Relaxed structures: Hg2Cd4S3Se3

Biaxial strain was applied to Hg2Cd4S3Se3 in the (0001) plane. Positive strain is tensile. Indices refer to the conventional cell of the ordered crystal (P3m1). The atoms and the rest of the lattice relaxed, so that the only stress is the imposed one.

Hg2Cd4S3Se3 (P3m1), -0.8% biaxial strain in the (0001) plane, relaxed in HSE06 (VASP):
{"group": "P3m1", "cell": {"a": 4.231, "c": 21.027}, "sites": [["Cd", "1a", 0, 0, 0.6747], ["Cd", "1b", "1/3", "2/3", 0.502], ["Cd", "1c", "2/3", "1/3", 0.1681], ["Cd", "1c", "2/3", "1/3", 0.8341], ["Hg", "1a", 0, 0, 0.3289], ["Hg", "1b", "1/3", "2/3", 0.9952], ["S", "1a", 0, 0, 0.7959], ["S", "1c", "2/3", "1/3", 0.2893], ["S", "1c", "2/3", "1/3", 0.9556], ["Se", "1a", 0, 0, 0.4558], ["Se", "1b", "1/3", "2/3", 0.1221], ["Se", "1b", "1/3", "2/3", 0.6283]]}

Hg2Cd4S3Se3 (P3m1), -0.8% biaxial strain in the (0001) plane, relaxed in PBEsol (VASP):
{"group": "P3m1", "cell": {"a": 4.195, "c": 20.86}, "sites": [["Cd", "1a", 0, 0, 0.6754], ["Cd", "1b", "1/3", "2/3", 0.5025], ["Cd", "1c", "2/3", "1/3", 0.1683], ["Cd", "1c", "2/3", "1/3", 0.8339], ["Hg", "1a", 0, 0, 0.3286], ["Hg", "1b", "1/3", "2/3", 0.9945], ["S", "1a", 0, 0, 0.7962], ["S", "1c", "2/3", "1/3", 0.2892], ["S", "1c", "2/3", "1/3", 0.9552], ["Se", "1a", 0, 0, 0.4559], ["Se", "1b", "1/3", "2/3", 0.1218], ["Se", "1b", "1/3", "2/3", 0.6286]]}

Hg2Cd4S3Se3 (P3m1), -0.8% biaxial strain in the (0001) plane, relaxed in r2SCAN (VASP):
{"group": "P3m1", "cell": {"a": 4.231, "c": 21.012}, "sites": [["Cd", "1a", 0, 0, 0.675], ["Cd", "1b", "1/3", "2/3", 0.5023], ["Cd", "1c", "2/3", "1/3", 0.168], ["Cd", "1c", "2/3", "1/3", 0.8338], ["Hg", "1a", 0, 0, 0.329], ["Hg", "1b", "1/3", "2/3", 0.9949], ["S", "1a", 0, 0, 0.796], ["S", "1c", "2/3", "1/3", 0.2891], ["S", "1c", "2/3", "1/3", 0.9551], ["Se", "1a", 0, 0, 0.4561], ["Se", "1b", "1/3", "2/3", 0.1221], ["Se", "1b", "1/3", "2/3", 0.6285]]}

Hg2Cd4S3Se3 (P3m1), +0.8% biaxial strain in the (0001) plane, relaxed in HSE06 (VASP):
{"group": "P3m1", "cell": {"a": 4.3, "c": 20.747}, "sites": [["Cd", "1a", 0, 0, 0.6738], ["Cd", "1b", "1/3", "2/3", 0.501], ["Cd", "1c", "2/3", "1/3", 0.167], ["Cd", "1c", "2/3", "1/3", 0.8332], ["Hg", "1a", 0, 0, 0.3278], ["Hg", "1b", "1/3", "2/3", 0.9941], ["S", "1a", 0, 0, 0.7969], ["S", "1c", "2/3", "1/3", 0.2902], ["S", "1c", "2/3", "1/3", 0.9565], ["Se", "1a", 0, 0, 0.4569], ["Se", "1b", "1/3", "2/3", 0.1232], ["Se", "1b", "1/3", "2/3", 0.6294]]}

Hg2Cd4S3Se3 (P3m1), +0.8% biaxial strain in the (0001) plane, relaxed in PBEsol (VASP):
{"group": "P3m1", "cell": {"a": 4.263, "c": 20.555}, "sites": [["Cd", "1a", 0, 0, 0.6744], ["Cd", "1b", "1/3", "2/3", 0.5014], ["Cd", "1c", "2/3", "1/3", 0.1671], ["Cd", "1c", "2/3", "1/3", 0.8329], ["Hg", "1a", 0, 0, 0.3273], ["Hg", "1b", "1/3", "2/3", 0.9932], ["S", "1a", 0, 0, 0.7974], ["S", "1c", "2/3", "1/3", 0.2902], ["S", "1c", "2/3", "1/3", 0.9563], ["Se", "1a", 0, 0, 0.457], ["Se", "1b", "1/3", "2/3", 0.123], ["Se", "1b", "1/3", "2/3", 0.6298]]}

Hg2Cd4S3Se3 (P3m1), +0.8% biaxial strain in the (0001) plane, relaxed in r2SCAN (VASP):
{"group": "P3m1", "cell": {"a": 4.299, "c": 20.708}, "sites": [["Cd", "1a", 0, 0, 0.6739], ["Cd", "1b", "1/3", "2/3", 0.5012], ["Cd", "1c", "2/3", "1/3", 0.1669], ["Cd", "1c", "2/3", "1/3", 0.8328], ["Hg", "1a", 0, 0, 0.3277], ["Hg", "1b", "1/3", "2/3", 0.9937], ["S", "1a", 0, 0, 0.7972], ["S", "1c", "2/3", "1/3", 0.2901], ["S", "1c", "2/3", "1/3", 0.9563], ["Se", "1a", 0, 0, 0.4573], ["Se", "1b", "1/3", "2/3", 0.1233], ["Se", "1b", "1/3", "2/3", 0.6297]]}

Hg2Cd4S3Se3 (P3m1), +1.6% biaxial strain in the (0001) plane, relaxed in HSE06 (VASP):
{"group": "P3m1", "cell": {"a": 4.334, "c": 20.612}, "sites": [["Cd", "1a", 0, 0, 0.6733], ["Cd", "1b", "1/3", "2/3", 0.5005], ["Cd", "1c", "2/3", "1/3", 0.1665], ["Cd", "1c", "2/3", "1/3", 0.8327], ["Hg", "1a", 0, 0, 0.3273], ["Hg", "1b", "1/3", "2/3", 0.9937], ["S", "1a", 0, 0, 0.7973], ["S", "1c", "2/3", "1/3", 0.2906], ["S", "1c", "2/3", "1/3", 0.957], ["Se", "1a", 0, 0, 0.4575], ["Se", "1b", "1/3", "2/3", 0.1237], ["Se", "1b", "1/3", "2/3", 0.6299]]}

Hg2Cd4S3Se3 (P3m1), +1.6% biaxial strain in the (0001) plane, relaxed in PBEsol (VASP):
{"group": "P3m1", "cell": {"a": 4.297, "c": 20.397}, "sites": [["Cd", "1a", 0, 0, 0.6737], ["Cd", "1b", "1/3", "2/3", 0.5008], ["Cd", "1c", "2/3", "1/3", 0.1665], ["Cd", "1c", "2/3", "1/3", 0.8324], ["Hg", "1a", 0, 0, 0.3268], ["Hg", "1b", "1/3", "2/3", 0.9928], ["S", "1a", 0, 0, 0.7978], ["S", "1c", "2/3", "1/3", 0.2907], ["S", "1c", "2/3", "1/3", 0.9568], ["Se", "1a", 0, 0, 0.4576], ["Se", "1b", "1/3", "2/3", 0.1237], ["Se", "1b", "1/3", "2/3", 0.6303]]}

Hg2Cd4S3Se3 (P3m1), +1.6% biaxial strain in the (0001) plane, relaxed in r2SCAN (VASP):
{"group": "P3m1", "cell": {"a": 4.334, "c": 20.559}, "sites": [["Cd", "1a", 0, 0, 0.6734], ["Cd", "1b", "1/3", "2/3", 0.5007], ["Cd", "1c", "2/3", "1/3", 0.1663], ["Cd", "1c", "2/3", "1/3", 0.8324], ["Hg", "1a", 0, 0, 0.3271], ["Hg", "1b", "1/3", "2/3", 0.9931], ["S", "1a", 0, 0, 0.7977], ["S", "1c", "2/3", "1/3", 0.2906], ["S", "1c", "2/3", "1/3", 0.9568], ["Se", "1a", 0, 0, 0.4579], ["Se", "1b", "1/3", "2/3", 0.1239], ["Se", "1b", "1/3", "2/3", 0.6303]]}

Hg2Cd4S3Se3 (P3m1), +1.6% biaxial strain in the (0001) plane, other dimensions held, relaxed in HSE06 (VASP):
{"group": "P3m1", "cell": {"a": 4.334, "c": 20.886}, "sites": [["Cd", "1a", 0, 0, 0.6736], ["Cd", "1b", "1/3", "2/3", 0.501], ["Cd", "1c", "2/3", "1/3", 0.1669], ["Cd", "1c", "2/3", "1/3", 0.8332], ["Hg", "1a", 0, 0, 0.328], ["Hg", "1b", "1/3", "2/3", 0.9943], ["S", "1a", 0, 0, 0.7967], ["S", "1c", "2/3", "1/3", 0.2902], ["S", "1c", "2/3", "1/3", 0.9565], ["Se", "1a", 0, 0, 0.457], ["Se", "1b", "1/3", "2/3", 0.1233], ["Se", "1b", "1/3", "2/3", 0.6294]]}

Hg2Cd4S3Se3 (P3m1), +1.6% biaxial strain in the (0001) plane, other dimensions held, relaxed in PBEsol (VASP):
{"group": "P3m1", "cell": {"a": 4.297, "c": 20.707}, "sites": [["Cd", "1a", 0, 0, 0.6742], ["Cd", "1b", "1/3", "2/3", 0.5014], ["Cd", "1c", "2/3", "1/3", 0.1671], ["Cd", "1c", "2/3", "1/3", 0.833], ["Hg", "1a", 0, 0, 0.3275], ["Hg", "1b", "1/3", "2/3", 0.9934], ["S", "1a", 0, 0, 0.7971], ["S", "1c", "2/3", "1/3", 0.2901], ["S", "1c", "2/3", "1/3", 0.9563], ["Se", "1a", 0, 0, 0.4571], ["Se", "1b", "1/3", "2/3", 0.1231], ["Se", "1b", "1/3", "2/3", 0.6298]]}

Hg2Cd4S3Se3 (P3m1), +1.6% biaxial strain in the (0001) plane, other dimensions held, relaxed in r2SCAN (VASP):
{"group": "P3m1", "cell": {"a": 4.334, "c": 20.86}, "sites": [["Cd", "1a", 0, 0, 0.6738], ["Cd", "1b", "1/3", "2/3", 0.5012], ["Cd", "1c", "2/3", "1/3", 0.1668], ["Cd", "1c", "2/3", "1/3", 0.8328], ["Hg", "1a", 0, 0, 0.3279], ["Hg", "1b", "1/3", "2/3", 0.9939], ["S", "1a", 0, 0, 0.7969], ["S", "1c", "2/3", "1/3", 0.29], ["S", "1c", "2/3", "1/3", 0.9561], ["Se", "1a", 0, 0, 0.4574], ["Se", "1b", "1/3", "2/3", 0.1234], ["Se", "1b", "1/3", "2/3", 0.6297]]}
